Relaxed structures: NiCu5In2

One point defect at a time was put into NiCu5In2: In vacancy (next to 12 Cu); O interstitial. The perfect cell has 32 atoms. Its lattice was held, and the atoms relaxed.

NiCu5In2 (P4/mmm), relaxed in r2SCAN:
{"group": "P4/mmm", "cell": {"a": 3.766, "c": 7.662}, "sites": [["Cu", "1d", 0.5, 0.5, 0.5], ["Cu", "4i", 0, 0.5, 0.2484], ["In", "1b", 0, 0, 0.5], ["In", "1c", 0.5, 0.5, 0], ["Ni", "1a", 0, 0, 0]]}

NiCu5In2 (P4/mmm), relaxed in PBEsol:
{"group": "P4/mmm", "cell": {"a": 3.751, "c": 7.612}, "sites": [["Cu", "1d", 0.5, 0.5, 0.5], ["Cu", "4i", 0, 0.5, 0.2485], ["In", "1b", 0, 0, 0.5], ["In", "1c", 0.5, 0.5, 0], ["Ni", "1a", 0, 0, 0]]}

NiCu5In2 (P4/mmm), relaxed in r2SCAN+rVV10:
{"group": "P4/mmm", "cell": {"a": 3.751, "c": 7.618}, "sites": [["Cu", "1d", 0.5, 0.5, 0.5], ["Cu", "4i", 0, 0.5, 0.2485], ["In", "1b", 0, 0, 0.5], ["In", "1c", 0.5, 0.5, 0], ["Ni", "1a", 0, 0, 0]]}

A neutral In vacancy (next to 12 Cu) in NiCu5In2 (P4/mmm), 32-atom cell, relaxed in r2SCAN:
{"group": "I4/mmm", "cell": {"a": 7.531, "c": 15.323}, "sites": [["Cu", "8h", 0.2371, 0.2371, 0], ["Cu", "16n", 0, 0.2397, 0.1224], ["Cu", "16n", 0, 0.2511, 0.3748], ["In", "2b", 0, 0, 0.5], ["In", "4c", 0, 0.5, 0], ["In", "8f", 0.25, 0.25, 0.25], ["Ni", "4d", 0, 0.5, 0.25], ["Ni", "4e", 0, 0, 0.2487]]}

A neutral In vacancy (next to 12 Cu) in NiCu5In2 (P4/mmm), 32-atom cell, relaxed in PBEsol:
{"group": "I4/mmm", "cell": {"a": 7.501, "c": 15.223}, "sites": [["Cu", "8h", 0.2375, 0.2375, 0], ["Cu", "16n", 0, 0.2397, 0.1222], ["Cu", "16n", 0, 0.2511, 0.3748], ["In", "2b", 0, 0, 0.5], ["In", "4c", 0, 0.5, 0], ["In", "8f", 0.25, 0.25, 0.25], ["Ni", "4d", 0, 0.5, 0.25], ["Ni", "4e", 0, 0, 0.2489]]}

A neutral In vacancy (next to 12 Cu) in NiCu5In2 (P4/mmm), 32-atom cell, relaxed in r2SCAN+rVV10:
{"group": "I4/mmm", "cell": {"a": 7.501, "c": 15.236}, "sites": [["Cu", "8h", 0.237, 0.237, 0], ["Cu", "16n", 0, 0.2395, 0.1222], ["Cu", "16n", 0, 0.2511, 0.3749], ["In", "2b", 0, 0, 0.5], ["In", "4c", 0, 0.5, 0], ["In", "8f", 0.25, 0.25, 0.25], ["Ni", "4d", 0, 0.5, 0.25], ["Ni", "4e", 0, 0, 0.2491]]}

A neutral O interstitial in NiCu5In2 (P4/mmm), 32-atom cell, relaxed in r2SCAN:
{"group": "I4mm", "cell": {"a": 7.531, "c": 15.323}, "sites": [["Cu", "8c", 0.2496, 0.2496, 0.2537], ["Cu", "8d", 0, 0.2459, 0.8786], ["Cu", "8d", 0, 0.2519, 0.6281], ["Cu", "8d", 0, 0.2536, 0.1266], ["Cu", "8d", 0, 0.2727, 0.3769], ["In", "2a", 0, 0, 0.2437], ["In", "2a", 0, 0, 0.7518], ["In", "4b", 0, 0.5, 0.2502], ["In", "8c", 0.2478, 0.2478, 0.0038], ["Ni", "2a", 0, 0, 0.0045], ["Ni", "2a", 0, 0, 0.5198], ["Ni", "4b", 0, 0.5, 0.0043], ["O", "2a", 0, 0, 0.3952]]}

A neutral O interstitial in NiCu5In2 (P4/mmm), 32-atom cell, relaxed in PBEsol:
{"group": "I4mm", "cell": {"a": 7.501, "c": 15.223}, "sites": [["Cu", "8c", 0.2493, 0.2493, 0.2537], ["Cu", "8d", 0, 0.246, 0.8785], ["Cu", "8d", 0, 0.2531, 0.126], ["Cu", "8d", 0, 0.2542, 0.6287], ["Cu", "8d", 0, 0.2706, 0.3757], ["In", "2a", 0, 0, 0.244], ["In", "2a", 0, 0, 0.7512], ["In", "4b", 0, 0.5, 0.2504], ["In", "8c", 0.2486, 0.2486, 0.0034], ["Ni", "2a", 0, 0, 0.0043], ["Ni", "2a", 0, 0, 0.5243], ["Ni", "4b", 0, 0.5, 0.0031], ["O", "2a", 0, 0, 0.4001]]}

A neutral O interstitial in NiCu5In2 (P4/mmm), 32-atom cell, relaxed in r2SCAN+rVV10:
{"group": "I4mm", "cell": {"a": 7.501, "c": 15.236}, "sites": [["Cu", "8c", 0.2495, 0.2495, 0.2537], ["Cu", "8d", 0, 0.2458, 0.8785], ["Cu", "8d", 0, 0.2524, 0.6283], ["Cu", "8d", 0, 0.2533, 0.1265], ["Cu", "8d", 0, 0.2725, 0.3767], ["In", "2a", 0, 0, 0.2439], ["In", "2a", 0, 0, 0.7516], ["In", "4b", 0, 0.5, 0.2502], ["In", "8c", 0.248, 0.248, 0.0037], ["Ni", "2a", 0, 0, 0.0044], ["Ni", "2a", 0, 0, 0.5207], ["Ni", "4b", 0, 0.5, 0.0043], ["O", "2a", 0, 0, 0.3958]]}
